Cubic CaMg4Y from first principles

The starting structure is that of CaMg2 (Fd-3m), with 1/2 of the Ca replaced by Y in one ordered arrangement.

Method
The geometry is from PBEsol (VASP, 500 eV cutoff) under symmetry constraints. Values from the machine-learned potential MACE-MPA-0 and r2SCAN (our DFT code) follow a separate relaxation.

Computing times, on virtual CPUs of a shared Intel Xeon (Granite Rapids) server
Method | k-points | One run
PBEsol (VASP) | 8×8×8 | not given
r2SCAN (our DFT code) | 8×8×8 | 18 s on 1 CPU
MACE-MPA-0 | n/a | under 1 s on 1 CPU
One run is the wall time to compute the 6-atom cell from scratch, at fixed geometry with those k-points, plus any analysis of its bands, orbitals and charges, which differs between methods.

The density of states is a broadened average over interpolated bands, and can be 20% or more from the value at the Fermi level itself.

Structure
data_CaMg4Y
_symmetry_space_group_name_H-M 'F-43m'
_symmetry_Int_Tables_number 216
_cell_length_a 8.577
_cell_length_b 8.577
_cell_length_c 8.577
_cell_angle_alpha 90
_cell_angle_beta 90
_cell_angle_gamma 90
loop_
_atom_site_label
_atom_site_fract_x
_atom_site_fract_y
_atom_site_fract_z
Mg1 0.1243 0.1243 0.1243
Ca1 0 0 0.5
Y1 0.25 0.25 0.75

Properties
Formation energy (eV/atom): PBEsol gives −0.088, MACE-MPA-0 gives −0.080, r2SCAN gives −0.111
Volume per atom (Å³): PBEsol gives 26.29, MACE-MPA-0 gives 27.10, r2SCAN gives 26.95
Bulk modulus (GPa): MACE-MPA-0 gives 35
Density of states at E_F (states/eV per atom): PBEsol gives 0.70, r2SCAN gives 0.62

It has no band gap in PBEsol.

Stability
At 0 K, MACE-MPA-0 finds no imaginary vibration in a supercell of 48 atoms.